Relaxed structures: Ge3Si5

In Ge3Si5, a fraction x of the Si atoms was replaced by Sn. Every composition used one cell of 8 atoms with 5 of these sites, and the atoms and the lattice relaxed.

Ge3Sn2Si3 (Cm), relaxed in PBEsol (VASP):
{"group": "Cm", "cell": {"a": 13.587, "b": 4.09, "c": 7.108, "beta": 99.98}, "sites": [["Ge", "2a", 0.1742, 0, 0.0568], ["Ge", "2a", 0.3872, 0.5, 0.6337], ["Ge", "2a", 0.4436, 0.5, 0.325], ["Si", "2a", 0.1185, 0.5, 0.8817], ["Si", "2a", 0.1219, 0, 0.3629], ["Si", "2a", 0.4434, 0, 0.8058], ["Sn", "2a", 0.1895, 0.5, 0.5636], ["Sn", "2a", 0.3718, 0, 0.1206]]}

Ge3Sn3Si2 (Cm), relaxed in PBEsol (VASP):
{"group": "Cm", "cell": {"a": 13.915, "b": 4.196, "c": 7.289, "beta": 99.98}, "sites": [["Ge", "2a", 0.1841, 0, 0.0604], ["Ge", "2a", 0.3741, 0.5, 0.6292], ["Ge", "2a", 0.4362, 0.5, 0.3288], ["Si", "2a", 0.1981, 0.5, 0.5665], ["Si", "2a", 0.4315, 0, 0.7951], ["Sn", "2a", 0.1211, 0.5, 0.8637], ["Sn", "2a", 0.1289, 0, 0.3847], ["Sn", "2a", 0.3759, 0, 0.1216]]}

Ge3Sn4Si (Cm), relaxed in PBEsol (VASP):
{"group": "Cm", "cell": {"a": 14.21, "b": 4.301, "c": 7.455, "beta": 99.85}, "sites": [["Ge", "2a", 0.186, 0, 0.0676], ["Ge", "2a", 0.3675, 0.5, 0.6088], ["Ge", "2a", 0.4357, 0.5, 0.327], ["Si", "2a", 0.1954, 0.5, 0.5595], ["Sn", "2a", 0.1255, 0, 0.3852], ["Sn", "2a", 0.1335, 0.5, 0.869], ["Sn", "2a", 0.374, 0, 0.1374], ["Sn", "2a", 0.4324, 0, 0.7955]]}

Ge3Sn5 (Cm), relaxed in PBEsol (VASP):
{"group": "Cm", "cell": {"a": 14.581, "b": 4.394, "c": 7.623, "beta": 99.82}, "sites": [["Ge", "2a", 0.1858, 0, 0.0681], ["Ge", "2a", 0.3802, 0.5, 0.6121], ["Ge", "2a", 0.4334, 0.5, 0.3195], ["Sn", "2a", 0.1181, 0, 0.3662], ["Sn", "2a", 0.1311, 0.5, 0.8851], ["Sn", "2a", 0.1963, 0.5, 0.5604], ["Sn", "2a", 0.3703, 0, 0.1366], ["Sn", "2a", 0.4348, 0, 0.8021]]}
